Relaxed structures: SiIn

The crystal structure of SiIn was changed from I-4m2 to wurtzite or rocksalt. The composition was held, and the atoms and the lattice relaxed within each structure's symmetry.

SiIn (I-4m2), unstable to distortion according to a learned potential, relaxed in PBEsol (GPAW):
{"group": "I-4m2", "cell": {"a": 5.309, "c": 2.909}, "sites": [["In", "2a", 0, 0, 0], ["Si", "2c", 0, 0.5, 0.25]]}

SiIn (P63mc), unstable to distortion according to a learned potential, relaxed in PBEsol (GPAW):
{"group": "P6_3mc", "cell": {"a": 3.946, "c": 7.688}, "sites": [["In", "2b", "1/3", "2/3", 0.0224], ["Si", "2b", "1/3", "2/3", 0.3536]]}

SiIn (Fm-3m), unstable to distortion according to a learned potential, relaxed in PBEsol (GPAW):
{"group": "Fm-3m", "cell": {"a": 5.543}, "sites": [["In", "4a", 0, 0, 0], ["Si", "4b", 0, 0, 0.5]]}
